Crystal record: HfZrN2I2 (R3m)

The starting structure is that of ZrNI (R-3m), with half of the Zr replaced by Hf in one ordered arrangement.

We optimised the atoms and lattice with plane-wave PBE+D3(BJ) in VASP, keeping the symmetry. We then ran the hybrid HSEsol (VASP) and r2SCAN+rVV10 (VASP) on the result.

Computing times, on virtual CPUs of a shared server
Method | k-points | One run
PBE+D3(BJ) (VASP) | 8×8×8 | 1.8 min on 1 CPU
r2SCAN+rVV10 (VASP) | 8×8×8 | 8.1 min on 1 CPU
HSEsol (VASP) | 4×4×4 | 2.5 min on 12 CPUs
One run is the wall time to compute the 6-atom cell from scratch, at fixed geometry with those k-points, plus any analysis of its bands, orbitals and charges, which differs between methods.

The HSEsol k-mesh misses a band edge, which was reached by a step of 0.55 eV along the PBE+D3(BJ) bands. Spin-orbit coupling is left out of the properties listed below, though the crystal holds I. The formation energy's elemental references include the I2 molecule. In PBE+D3(BJ), the conduction edge lies off the points of symmetry and was only roughly located, which at times puts the electron mass 10% or more off.

The crystal is trigonal (R3m). Its primitive cell in extended XYZ format, in Å:
6
Lattice="1.8449 3.1955 0 -1.8449 3.1955 0 0 -2.1304 10.3946" pbc="T T T"
N 0 4.261 6.059
N 0 0 4.312
Zr 0 0 6.471
I 0 2.13 8.673
I 0 2.13 1.738
Hf 0 4.261 3.93

Hf has 3 I at 3.06 and 4 N at 2.13 to 2.16 Å; Zr has 3 I at 3.06 and 4 N at 2.16 to 2.17 Å.

At 0 K, PBE+D3(BJ) finds no imaginary vibration at the zone centre.

Property | Method and value
Band gap (eV) | PBE+D3(BJ) gives 0.78, HSEsol gives 1.55, r2SCAN+rVV10 gives 1.02
Formation energy (eV/atom) | PBE+D3(BJ) gives −1.637
Volume per atom (Å³) | PBE+D3(BJ) gives 20.43
Bulk modulus (GPa) | PBE+D3(BJ) gives 54
Harmonic-mean electron mass (m_e) | PBE+D3(BJ) gives 0.932, r2SCAN+rVV10 gives 0.865
Harmonic-mean hole mass (m_e) | PBE+D3(BJ) gives 0.63, r2SCAN+rVV10 gives 0.63

In PBE+D3(BJ) the gap is indirect; the valence edge is mainly I p; the conduction edge is mainly Zr d and Hf d.